Relaxed structures: SmFeSi

In SmFeSi, every Si atom was replaced by Ga, Ge, Sn or Pb. Each began in the structure of SmFeSi, and the atoms and the lattice relaxed within its symmetry.

SmFeSi (P4/nmm), spin-polarized, relaxed in PBEsol:
{"group": "P4/nmm", "origin": 2, "cell": {"a": 4.014, "c": 6.672}, "sites": [["Fe", "2a", 0.25, 0.75, 0], ["Si", "2c", 0.25, 0.25, 0.1638], ["Sm", "2c", 0.25, 0.25, 0.6724]]}

SmFeGa (P4/nmm), held on the lattice of SmFeSi, spin-polarized, relaxed in PBEsol:
{"group": "P4/nmm", "origin": 2, "cell": {"a": 4.014, "c": 6.672}, "sites": [["Fe", "2a", 0.25, 0.75, 0], ["Ga", "2c", 0.25, 0.25, 0.1934], ["Sm", "2c", 0.25, 0.25, 0.6595]]}
